Orthorhombic HfTa3C4 from first principles

The starting structure is that of TaC (Fm-3m), with 1/4 of the Ta replaced by Hf in one ordered arrangement.

How was it computed?
Structure relaxed by r2SCAN in our DFT code. Relaxed separately: the hybrid HSE06 (our DFT code).

Computing times, on virtual CPUs of a shared AMD EPYC server
Method | k-points | One run
r2SCAN (our DFT code) | 7×7×12 | 59 s on 1 CPU
r2SCAN+D3(BJ) (our DFT code) | 7×7×12 | 44 s on 1 CPU
r2SCAN-L (VASP) | 7×7×12 | not given
HISS (our DFT code) | 6×6×10 | 56 s on 4 CPUs
HSE06 (our DFT code) | 6×6×10 | 53 s on 4 CPUs
One run is the wall time to compute the 8-atom cell from scratch, at fixed geometry with those k-points, plus any analysis of its bands, orbitals and charges, which differs between methods.

The formation energy's elemental references include diamond-cubic C. The resistivity is only the part that phonons cause in a perfect, ordered crystal, by the Boltzmann equation with harmonic phonons and no thermal expansion. In tests, half of 74 compounds measured 1.1 to 2 times r2SCAN's value, or 1.2 to 2.1 times PBEsol's, in part from their defects. A quarter measured more, carbides often several times as much, and a few about a third less than was computed. Spin-orbit coupling is left out, and can matter with Hf or Ta: in tests with Ta, W, Re, Ir and Pt, leaving it out put the resistivity 4 to 36% low. The mean over directions is the inverse of the mean conductivity, and is near a polycrystal's value. HSE06 tends to make a metal's bands too wide and its moments too large, so a GGA is often nearer to measurement.

Where are the atoms?
The crystal is orthorhombic (Cmmm). Its primitive cell in extended XYZ format, in Å:
8
Lattice="3.1846 -4.5028 0 3.1846 4.5028 0 0 0 3.1793" pbc="T T T"
C 3.185 -2.227 0
C 1.629 0 1.59
C 4.74 0 1.59
C 3.185 2.227 0
Hf 0 0 0
Ta 1.592 -2.251 1.59
Ta 1.592 2.251 1.59
Ta 3.185 0 0

What is known of its stability?
At 0 K, r2SCAN finds no imaginary vibration in a supercell of 128 atoms.

What does the calculation predict?
Property | Method and value
Formation energy (eV/atom) | r2SCAN gives −0.863, HSE06 gives −0.852
Volume per atom (Å³) | r2SCAN gives 11.40, HSE06 gives 11.32
Resistivity from phonons at 300 K (mean over directions), in μΩ cm | r2SCAN gives 22.8
Bulk modulus (GPa) | HSE06 gives 326

It has no band gap in r2SCAN, and the states at the Fermi level are mainly Ta d and C p. It has none in HISS or HSE06 either.